Relaxed structures: PtNb2S4Se2

One point defect at a time was put into PtNb2S4Se2: S vacancy (next to 3 Nb); Pt-on-S antisite (next to 3 Nb); Nb vacancy. The perfect cell has 27 atoms. Its lattice was held, and the atoms relaxed.

PtNb2S4Se2 (C2/m), relaxed in r2SCAN+rVV10:
{"group": "C2/m", "cell": {"a": 12.248, "b": 3.312, "c": 9.968, "beta": 115.22}, "sites": [["Nb", "4i", 0.1801, 0.5, 0.2922], ["Pt", "2a", 0, 0, 0], ["S", "4i", 0.1679, 0.5, 0.547], ["S", "4i", 0.2093, 0, 0.1249], ["Se", "4i", 0.0015, 0, 0.2471]]}

A neutral S vacancy (next to 3 Nb) in PtNb2S4Se2 (C2/m), 27-atom cell, relaxed in r2SCAN+rVV10:
26
Lattice="6.1213 -4.9674 0.1863 6.1213 4.9674 0.1863 -4.5201 0 8.8838" pbc="T T T"
Pt 0.039 0 0.121
S 8.101 -1.652 1.349
S 8.101 1.652 1.349
S 2.003 0 1.431
Se 5.002 -1.625 2.309
Se 5.002 1.625 2.309
Se 11.083 0 2.646
Nb 6.889 -3.246 2.834
Nb 7.025 0 2.821
Nb 6.889 3.246 2.834
S 2.025 -3.263 4.113
S 2.025 3.263 4.113
S -0.339 -1.628 4.904
S -0.339 1.628 4.904
S 5.753 0 5.125
Nb 0.669 0 6.4
Nb 6.872 -1.679 6.615
Nb 6.872 1.679 6.615
Se 2.703 -1.619 6.79
Se -3.404 0 6.786
Se 2.703 1.619 6.79
S -0.425 -1.657 7.879
S -0.425 1.657 7.879
S 5.802 0 8.129
Pt 1.606 -1.637 9.013
Pt 1.606 1.637 9.013

A neutral S vacancy (next to 3 Nb) in PtNb2S4Se2 (C2/m), 27-atom cell, relaxed in rVV10:
26
Lattice="6.1573 -5.013 0.2119 6.1573 5.013 0.2119 -4.5127 0 8.991" pbc="T T T"
Pt 0.043 0 0.126
S 8.17 -1.666 1.394
S 8.17 1.666 1.394
S 2.04 0 1.469
Se 5.012 -1.638 2.375
Se 5.012 1.638 2.375
Se 11.131 0 2.744
Nb 6.938 -3.272 2.9
Nb 7.076 0 2.885
Nb 6.938 3.272 2.9
S 2.068 -3.29 4.167
S 2.068 3.29 4.167
S -0.333 -1.641 4.978
S -0.333 1.641 4.978
S 5.792 0 5.23
Nb 0.694 0 6.493
Nb 6.935 -1.697 6.732
Nb 6.935 1.697 6.732
Se 2.771 -1.633 6.874
Se -3.372 0 6.854
Se 2.771 1.633 6.874
S -0.417 -1.675 7.989
S -0.417 1.675 7.989
S 5.854 0 8.268
Pt 1.649 -1.659 9.143
Pt 1.649 1.659 9.143

A neutral Pt-on-S antisite (next to 3 Nb) in PtNb2S4Se2 (C2/m), 27-atom cell, relaxed in r2SCAN+rVV10:
27
Lattice="6.1213 -4.9674 0.1863 6.1213 4.9674 0.1863 -4.5201 0 8.8838" pbc="T T T"
Pt 0.008 0 0.029
S 2.022 0 1.231
S 8.107 -1.652 1.362
S 8.107 1.652 1.362
Se -1.084 0 2.233
Se 5.02 -1.651 2.372
Se 5.02 1.651 2.372
Nb 0.893 -1.671 2.678
Nb 0.893 1.671 2.678
Nb 7.004 0 2.838
Pt 2.233 0 4.164
S 8.127 -1.65 4.341
S 8.127 1.65 4.341
S -0.423 -1.656 4.915
S -0.423 1.656 4.915
S 5.666 0 5.101
Nb 0.683 0 6.374
Nb 6.813 -1.656 6.597
Nb 6.813 1.656 6.597
Se 2.682 -1.654 6.836
Se 2.682 1.654 6.836
Se 8.802 0 7.082
S -0.409 -1.661 7.879
S -0.409 1.661 7.879
S 5.733 0 8.094
Pt 1.592 -1.662 9.055
Pt 1.592 1.662 9.055

A neutral Pt-on-S antisite (next to 3 Nb) in PtNb2S4Se2 (C2/m), 27-atom cell, relaxed in rVV10:
27
Lattice="6.1573 -5.013 0.2119 6.1573 5.013 0.2119 -4.5127 0 8.991" pbc="T T T"
Pt 0 0 0.022
S 2.046 0 1.242
S 8.178 -1.667 1.409
S 8.178 1.667 1.409
Se -1.101 0 2.277
Se 5.032 -1.668 2.447
Se 5.032 1.668 2.447
Nb 0.915 -1.687 2.715
Nb 0.915 1.687 2.715
Nb 7.054 0 2.902
Pt 2.308 0 4.225
S 8.201 -1.661 4.422
S 8.201 1.661 4.422
S -0.417 -1.666 4.991
S -0.417 1.666 4.991
S 5.7 0 5.201
Nb 0.713 0 6.473
Nb 6.872 -1.671 6.715
Nb 6.872 1.671 6.715
Se 2.748 -1.673 6.93
Se 2.748 1.673 6.93
Se 8.9 0 7.192
S -0.4 -1.676 7.992
S -0.4 1.676 7.992
S 5.767 0 8.224
Pt 1.634 -1.683 9.192
Pt 1.634 1.683 9.192

A neutral Nb vacancy in PtNb2S4Se2 (C2/m), 27-atom cell, relaxed in r2SCAN+rVV10:
26
Lattice="6.1213 -4.9674 0.1863 6.1213 4.9674 0.1863 -4.5201 0 8.8838" pbc="T T T"
Pt 6.25 -1.656 0.228
S 2.055 0.001 1.175
S 8.176 1.654 1.361
S 8.178 -1.656 1.577
Se 4.969 -1.656 2.31
Se 5.028 1.718 2.258
Se 5.028 4.905 2.258
Nb 0.944 -1.656 2.62
Nb 0.773 1.583 2.59
Nb 6.895 0.073 2.776
S 2.03 0.105 4.094
S 8.151 1.551 4.28
S -0.308 -1.656 4.929
S 5.614 -3.292 4.971
S 5.614 -0.02 4.971
S 6.893 -1.656 5.158
Nb 0.801 0.078 6.441
Nb 6.923 1.578 6.628
Se -3.257 0.077 6.683
Se 2.834 -1.656 6.923
Se 2.864 1.579 6.87
S -0.304 1.612 7.824
S -0.218 -1.656 7.879
S 5.818 0.043 8.011
Pt 1.705 -4.908 8.998
Pt 1.705 1.596 8.998

A neutral Nb vacancy in PtNb2S4Se2 (C2/m), 27-atom cell, relaxed in rVV10:
26
Lattice="6.1573 -5.013 0.2119 6.1573 5.013 0.2119 -4.5127 0 8.991" pbc="T T T"
Pt 6.3 -1.671 0.265
S 2.086 0.002 1.192
S 8.243 1.669 1.404
S 8.256 -1.671 1.65
Se 5.043 1.736 2.321
Se 5.043 4.948 2.321
Se 4.984 -1.671 2.381
Nb 0.788 1.597 2.635
Nb 0.965 -1.671 2.661
Nb 6.945 0.074 2.847
S 2.074 0.112 4.153
S 8.232 1.559 4.365
S -0.296 -1.671 5.011
S 5.638 -3.335 5.067
S 5.638 -0.007 5.067
S 6.943 -1.671 5.255
Nb 0.831 0.086 6.535
Se -3.235 0.033 6.734
Nb 6.988 1.585 6.747
Se 2.923 1.638 6.946
Se 2.908 -1.671 7.023
S -0.292 1.638 7.927
S -0.188 -1.671 7.997
S 5.865 0.033 8.139
Pt 1.747 -4.962 9.122
Pt 1.747 1.62 9.122
